Relaxed structures: Cd2SSe

In Cd2SSe, every Cd atom was replaced by Mg, Zn or Pb. Each began in the structure of Cd2SSe, and the atoms and the lattice relaxed within its symmetry.

Cd2SSe (I41/amd), relaxed in r2SCAN (VASP):
{"group": "I4_1/amd", "origin": 2, "cell": {"a": 5.582, "c": 11.143}, "sites": [["Cd", "8e", 0, 0.25, 0.1322], ["S", "4b", 0, 0.25, 0.375], ["Se", "4a", 0, 0.25, 0.875]]}

Cd2SSe (I41/amd), relaxed in PBEsol (VASP):
{"group": "I4_1/amd", "origin": 2, "cell": {"a": 5.527, "c": 11.032}, "sites": [["Cd", "8e", 0, 0.25, 0.1323], ["S", "4b", 0, 0.25, 0.375], ["Se", "4a", 0, 0.25, 0.875]]}

Mg2SSe (I41/amd), relaxed in r2SCAN (VASP):
{"group": "I4_1/amd", "origin": 2, "cell": {"a": 5.336, "c": 10.652}, "sites": [["Mg", "8e", 0, 0.25, 0.1331], ["S", "4b", 0, 0.25, 0.375], ["Se", "4a", 0, 0.25, 0.875]]}

Mg2SSe (I41/amd), relaxed in PBEsol (VASP):
{"group": "I4_1/amd", "origin": 2, "cell": {"a": 5.32, "c": 10.621}, "sites": [["Mg", "8e", 0, 0.25, 0.1333], ["S", "4b", 0, 0.25, 0.375], ["Se", "4a", 0, 0.25, 0.875]]}

Zn2SSe (I41/amd), unstable to distortion according to a learned potential, relaxed in r2SCAN (VASP):
{"group": "I4_1/amd", "origin": 2, "cell": {"a": 5.195, "c": 10.381}, "sites": [["S", "4b", 0, 0.25, 0.375], ["Se", "4a", 0, 0.25, 0.875], ["Zn", "8e", 0, 0.25, 0.1347]]}

Zn2SSe (I41/amd), unstable to distortion according to a learned potential, relaxed in PBEsol (VASP):
{"group": "I4_1/amd", "origin": 2, "cell": {"a": 5.157, "c": 10.283}, "sites": [["S", "4b", 0, 0.25, 0.375], ["Se", "4a", 0, 0.25, 0.875], ["Zn", "8e", 0, 0.25, 0.1347]]}

Pb2SSe (I41/amd), relaxed in r2SCAN (VASP):
{"group": "I4_1/amd", "origin": 2, "cell": {"a": 6.084, "c": 12.148}, "sites": [["Pb", "8e", 0, 0.25, 0.131], ["S", "4b", 0, 0.25, 0.375], ["Se", "4a", 0, 0.25, 0.875]]}

Pb2SSe (I41/amd), relaxed in PBEsol (VASP):
{"group": "I4_1/amd", "origin": 2, "cell": {"a": 6.01, "c": 12.002}, "sites": [["Pb", "8e", 0, 0.25, 0.1309], ["S", "4b", 0, 0.25, 0.375], ["Se", "4a", 0, 0.25, 0.875]]}
